Relaxed structures: Ir6InAl

One point defect at a time was put into Ir6InAl: Ir-on-Al antisite; In vacancy; Al-on-Ir antisite (next to 4 Al and 8 Ir). The perfect cell has 32 atoms. Its lattice was held, and the atoms relaxed.

A neutral Ir-on-Al antisite in Ir6InAl (P4/mmm), 32-atom cell, relaxed in r2SCAN:
{"group": "I4/mmm", "cell": {"a": 7.793, "c": 15.55}, "sites": [["Al", "2b", 0, 0, 0.5], ["Al", "4c", 0, 0.5, 0], ["In", "4d", 0, 0.5, 0.25], ["In", "4e", 0, 0, 0.2525], ["Ir", "2a", 0, 0, 0], ["Ir", "8f", 0.25, 0.25, 0.25], ["Ir", "8h", 0.2458, 0.2458, 0], ["Ir", "16n", 0, 0.2493, 0.1205], ["Ir", "16n", 0, 0.2503, 0.3824]]}

A neutral Ir-on-Al antisite in Ir6InAl (P4/mmm), 32-atom cell, relaxed in PBEsol:
{"group": "I4/mmm", "cell": {"a": 7.761, "c": 15.51}, "sites": [["Al", "2b", 0, 0, 0.5], ["Al", "4c", 0, 0.5, 0], ["In", "4d", 0, 0.5, 0.25], ["In", "4e", 0, 0, 0.2524], ["Ir", "2a", 0, 0, 0], ["Ir", "8f", 0.25, 0.25, 0.25], ["Ir", "8h", 0.2459, 0.2459, 0], ["Ir", "16n", 0, 0.2491, 0.1205], ["Ir", "16n", 0, 0.2503, 0.382]]}

A neutral In vacancy in Ir6InAl (P4/mmm), 32-atom cell, relaxed in r2SCAN:
{"group": "I4/mmm", "cell": {"a": 7.793, "c": 15.55}, "sites": [["Al", "4d", 0, 0.5, 0.25], ["Al", "4e", 0, 0, 0.2496], ["In", "2b", 0, 0, 0.5], ["In", "4c", 0, 0.5, 0], ["Ir", "8f", 0.25, 0.25, 0.25], ["Ir", "8h", 0.2382, 0.2382, 0], ["Ir", "16n", 0, 0.2428, 0.1266], ["Ir", "16n", 0, 0.2493, 0.3691]]}

A neutral In vacancy in Ir6InAl (P4/mmm), 32-atom cell, relaxed in PBEsol:
{"group": "I4/mmm", "cell": {"a": 7.761, "c": 15.51}, "sites": [["Al", "4d", 0, 0.5, 0.25], ["Al", "4e", 0, 0, 0.2497], ["In", "2b", 0, 0, 0.5], ["In", "4c", 0, 0.5, 0], ["Ir", "8f", 0.25, 0.25, 0.25], ["Ir", "8h", 0.2383, 0.2383, 0], ["Ir", "16n", 0, 0.2426, 0.1262], ["Ir", "16n", 0, 0.2495, 0.3693]]}

A neutral Al-on-Ir antisite (next to 4 Al and 8 Ir) in Ir6InAl (P4/mmm), 32-atom cell, relaxed in r2SCAN:
{"group": "I4/mmm", "cell": {"a": 7.793, "c": 15.55}, "sites": [["Al", "2a", 0, 0, 0], ["Al", "8h", 0.2415, 0.2415, 0.5], ["In", "8f", 0.25, 0.25, 0.25], ["Ir", "2b", 0, 0, 0.5], ["Ir", "4c", 0, 0.5, 0], ["Ir", "4d", 0, 0.5, 0.25], ["Ir", "4e", 0, 0, 0.245], ["Ir", "16n", 0, 0.2461, 0.1149], ["Ir", "16n", 0, 0.2502, 0.3783]]}

A neutral Al-on-Ir antisite (next to 4 Al and 8 Ir) in Ir6InAl (P4/mmm), 32-atom cell, relaxed in PBEsol:
{"group": "I4/mmm", "cell": {"a": 7.761, "c": 15.51}, "sites": [["Al", "2b", 0, 0, 0.5], ["Al", "8h", 0.242, 0.242, 0], ["In", "8f", 0.25, 0.25, 0.25], ["Ir", "2a", 0, 0, 0], ["Ir", "4c", 0, 0.5, 0], ["Ir", "4d", 0, 0.5, 0.25], ["Ir", "4e", 0, 0, 0.2542], ["Ir", "16n", 0, 0.2464, 0.3842], ["Ir", "16n", 0, 0.2505, 0.1216]]}
